Relaxed structures: Zn6SSe2Te3

One point defect at a time was put into Zn6SSe2Te3: S-on-Te antisite (site 2 of 3); Zn interstitial. The perfect cell has 24 atoms. Its lattice was held, and the atoms relaxed.

Zn6SSe2Te3 (Cm), relaxed in HSE06:
{"group": "Cm", "cell": {"a": 21.616, "b": 4.163, "c": 7.205, "beta": 109.45}, "sites": [["S", "2a", 0.1251, 0.5, 0.6245], ["Se", "2a", 0.2902, 0, 0.6247], ["Se", "2a", 0.4592, 0.5, 0.6221], ["Te", "2a", 0.1255, 0, 0.1273], ["Te", "2a", 0.2908, 0.5, 0.1252], ["Te", "2a", 0.4596, 0, 0.13], ["Zn", "2a", 0.0063, 0.5, 0.5204], ["Zn", "2a", 0.1629, 0.5, 0.9722], ["Zn", "2a", 0.1656, 0, 0.5204], ["Zn", "2a", 0.3323, 0, 0.9861], ["Zn", "2a", 0.3344, 0.5, 0.5146], ["Zn", "2a", 0.4982, 0.5, 0.9824]]}

Zn6SSe2Te3 (Cm), relaxed in PBEsol:
{"group": "Cm", "cell": {"a": 21.344, "b": 4.112, "c": 7.115, "beta": 109.44}, "sites": [["S", "2a", 0.1251, 0.5, 0.6242], ["Se", "2a", 0.2901, 0, 0.6246], ["Se", "2a", 0.4591, 0.5, 0.6213], ["Te", "2a", 0.1255, 0, 0.1277], ["Te", "2a", 0.2907, 0.5, 0.1254], ["Te", "2a", 0.4597, 0, 0.1302], ["Zn", "2a", 0.0066, 0.5, 0.5207], ["Zn", "2a", 0.1628, 0.5, 0.9717], ["Zn", "2a", 0.1654, 0, 0.5211], ["Zn", "2a", 0.3323, 0, 0.9863], ["Zn", "2a", 0.3344, 0.5, 0.515], ["Zn", "2a", 0.4981, 0.5, 0.9818]]}

A neutral S-on-Te antisite (site 2 of 3) in Zn6SSe2Te3 (Cm), 24-atom cell, relaxed in HSE06:
24
Lattice="2.394 -4.1628 -6.796 2.394 4.1628 -6.796 8.4166 -2.0814 6.7806" pbc="T T T"
Se 4.039 -0.002 -8.828
Zn 6.461 0 -7.975
Te 10.745 -2.053 -7.678
Zn 2.538 -0.014 -6.876
Se 6.816 -2.081 -6.491
Zn 9.161 -2.095 -5.525
Te 2.774 2.11 -5.355
Te 2.815 -2.109 -5.339
Zn 5.292 -2.233 -4.498
Zn 5.269 2.228 -4.505
S 9.607 -0.002 -4.267
S 9.532 -4.16 -4.243
Zn 11.816 -4.163 -3.365
Zn 11.853 0.001 -3.372
S 5.612 -4.164 -3.119
Te 5.622 -0.002 -3.124
Zn 7.91 -4.154 -2.465
Zn 8.143 -0.01 -2.403
Se 1.59 0.003 -2.023
Zn 3.976 0.001 -1.049
Te 8.42 -2.112 -0.86
Zn 0.043 0.018 -0.123
Se 4.423 -2.082 0.306
Zn 6.778 -2.066 1.262

A neutral S-on-Te antisite (site 2 of 3) in Zn6SSe2Te3 (Cm), 24-atom cell, relaxed in PBEsol:
24
Lattice="2.3644 -4.112 -6.7103 2.3644 4.112 -6.7103 8.3112 -2.056 6.6947" pbc="T T T"
Se 3.993 -0.002 -8.722
Zn 6.385 0 -7.877
Te 10.607 -2.026 -7.581
Zn 2.514 -0.016 -6.79
Se 6.731 -2.054 -6.408
Zn 9.047 -2.069 -5.449
Te 2.781 -2.085 -5.27
Te 2.736 2.086 -5.289
Zn 5.228 -2.211 -4.439
Zn 5.202 2.205 -4.446
S 9.41 -4.109 -4.189
S 9.486 -0.001 -4.216
Zn 11.661 -4.111 -3.326
Zn 11.7 0.001 -3.331
S 5.542 -4.114 -3.076
Te 5.552 -0.002 -3.086
Zn 7.81 -4.101 -2.436
Zn 8.044 -0.012 -2.373
Se 1.575 0.004 -2.003
Zn 3.926 0.001 -1.036
Te 8.318 -2.088 -0.846
Se 4.366 -2.058 0.303
Zn 6.694 -2.041 1.252
Zn 8.353 -2.037 6.567

A neutral S-on-Te antisite (site 2 of 3) in Zn6SSe2Te3 (Cm), 24-atom cell, relaxed in r2SCAN:
24
Lattice="2.3787 -4.141 -6.7565 2.3787 4.141 -6.7565 8.3721 -2.0705 6.7444" pbc="T T T"
Se 4.015 -0.002 -8.776
Zn 6.425 -0.001 -7.928
Te 10.682 -2.041 -7.632
Zn 2.524 -0.015 -6.835
Se 6.776 -2.07 -6.451
Zn 9.109 -2.083 -5.489
Te 2.799 -2.099 -5.308
Te 2.757 2.1 -5.326
Zn 5.263 -2.224 -4.47
Zn 5.239 2.218 -4.476
S 9.477 -4.138 -4.215
S 9.552 -0.002 -4.24
Zn 11.748 -4.14 -3.343
Zn 11.786 0.001 -3.349
S 5.581 -4.143 -3.099
Te 5.59 -0.002 -3.105
Zn 7.864 -4.131 -2.45
Zn 8.097 -0.01 -2.388
Se 1.58 0.003 -2.012
Zn 3.953 0.001 -1.042
Te 8.374 -2.101 -0.853
Se 4.398 -2.071 0.306
Zn 6.742 -2.055 1.259
Zn 8.413 -2.052 6.621

A neutral Zn interstitial in Zn6SSe2Te3 (Cm), 24-atom cell, relaxed in HSE06:
25
Lattice="2.394 -4.1628 -6.796 2.394 4.1628 -6.796 8.4166 -2.0814 6.7806" pbc="T T T"
Se 3.954 -0.037 -8.828
Zn 6.288 -0.02 -8.008
Se 6.909 -2.088 -6.722
Zn 9.253 -2.056 -5.57
Te 2.793 -2.117 -5.47
Te 2.637 2.113 -5.514
Zn 5.12 2.074 -4.984
Zn 5.327 -2.097 -4.9
S 9.66 -3.946 -4.273
S 9.736 -0.199 -4.243
Zn 7.393 2.053 -3.626
Zn 11.821 -4.074 -3.44
Zn 11.917 -0.105 -3.429
Te 5.575 -4.161 -3.292
Te 5.602 -0.027 -3.304
Zn 8.165 -3.986 -2.47
Zn 8.233 -0.188 -2.447
Se 1.54 0.027 -2.229
Zn 3.844 0.04 -1.296
Te 8.377 2.09 -0.968
Te 8.238 -2.099 -0.717
Zn 10.795 -2.113 -0.172
Se 4.247 -2.044 -0.085
Zn 6.57 -2.044 1.433
Zn 8.512 -2.054 6.495

A neutral Zn interstitial in Zn6SSe2Te3 (Cm), 24-atom cell, relaxed in PBEsol:
25
Lattice="2.3644 -4.112 -6.7103 2.3644 4.112 -6.7103 8.3112 -2.056 6.6947" pbc="T T T"
Se 3.902 -0.034 -8.722
Zn 6.204 -0.017 -7.893
Se 6.835 -2.066 -6.639
Zn 9.135 -2.031 -5.49
Te 2.755 -2.086 -5.405
Te 2.614 2.085 -5.443
Zn 5.071 2.042 -4.881
Zn 5.259 -2.071 -4.844
S 9.531 -3.926 -4.238
S 9.608 -0.164 -4.212
Zn 7.308 2.036 -3.588
Zn 11.671 -4.025 -3.405
Zn 11.766 -0.1 -3.391
Te 5.52 -0.041 -3.251
Te 5.487 -4.1 -3.242
Zn 8.046 -3.966 -2.448
Zn 8.108 -0.151 -2.431
Se 1.525 0.025 -2.207
Zn 3.794 0.032 -1.264
Te 8.275 2.065 -0.936
Te 8.133 -2.069 -0.735
Zn 0.101 0.025 -0.28
Zn 10.651 -2.084 -0.18
Se 4.227 -2.021 -0.051
Zn 6.512 -2.032 1.401

A neutral Zn interstitial in Zn6SSe2Te3 (Cm), 24-atom cell, relaxed in r2SCAN:
25
Lattice="2.3787 -4.141 -6.7565 2.3787 4.141 -6.7565 8.3721 -2.0705 6.7444" pbc="T T T"
Se 3.925 -0.038 -8.779
Zn 6.245 -0.02 -7.958
Se 6.87 -2.078 -6.682
Zn 9.197 -2.045 -5.533
Te 2.64 2.097 -5.478
Te 2.773 -2.101 -5.444
Zn 5.291 -2.086 -4.875
Zn 5.115 2.062 -4.934
S 9.607 -3.931 -4.254
S 9.682 -0.192 -4.223
Zn 7.353 2.046 -3.591
Zn 11.757 -4.053 -3.425
Zn 11.85 -0.105 -3.408
Te 5.538 -4.132 -3.269
Te 5.566 -0.034 -3.282
Zn 8.116 -3.979 -2.46
Zn 8.178 -0.171 -2.44
Se 1.528 0.027 -2.217
Zn 3.819 0.04 -1.286
Te 8.337 2.079 -0.95
Te 8.184 -2.085 -0.721
Zn 0.102 0.021 -0.276
Zn 10.723 -2.098 -0.175
Se 4.23 -2.033 -0.081
Zn 6.525 -2.038 1.435
